Relaxed structures: Nb

In pure Nb, every Nb atom was replaced by Ti, Ta or W. Each began in the structure of Nb, and the atoms and the lattice relaxed within its symmetry.

Nb (Im-3m), relaxed in optB86b-vdW (VASP):
{"group": "Im-3m", "cell": {"a": 3.3}, "sites": [["Nb", "2a", 0, 0, 0]]}

Ti (Im-3m), unstable to distortion according to a learned potential, relaxed in optB86b-vdW (VASP):
{"group": "Im-3m", "cell": {"a": 3.222}, "sites": [["Ti", "2a", 0, 0, 0]]}
